Relaxed structures: Fe

A uniaxial stress strained pure Fe along [11-20]. Positive strain is tensile. The atoms and the rest of the lattice relaxed, so that the only stress is the imposed one.

Fe (P63/mmc), -1.5% uniaxial strain along [11-20], relaxed in PBE (VASP) (doubtful):
{"group": "Cmcm", "cell": {"a": 2.421, "b": 4.275, "c": 3.896}, "sites": [["Fe", "4c", 0, 0.3342, 0.25]]}

Fe (P63/mmc), +1.5% uniaxial strain along [11-20], relaxed in PBE (VASP) (doubtful):
{"group": "Cmcm", "cell": {"a": 2.495, "b": 4.241, "c": 3.875}, "sites": [["Fe", "4c", 0, 0.3325, 0.75]]}

Fe (P63/mmc), +3% uniaxial strain along [11-20], relaxed in PBE (VASP) (doubtful):
{"group": "Cmcm", "cell": {"a": 2.532, "b": 4.223, "c": 3.865}, "sites": [["Fe", "4c", 0, 0.3316, 0.75]]}

Fe (P63/mmc), +3% uniaxial strain along [11-20], other dimensions held, relaxed in PBE (VASP) (doubtful):
{"group": "Cmcm", "cell": {"a": 2.532, "b": 4.257, "c": 3.886}, "sites": [["Fe", "4c", 0, 0.332, 0.75]]}
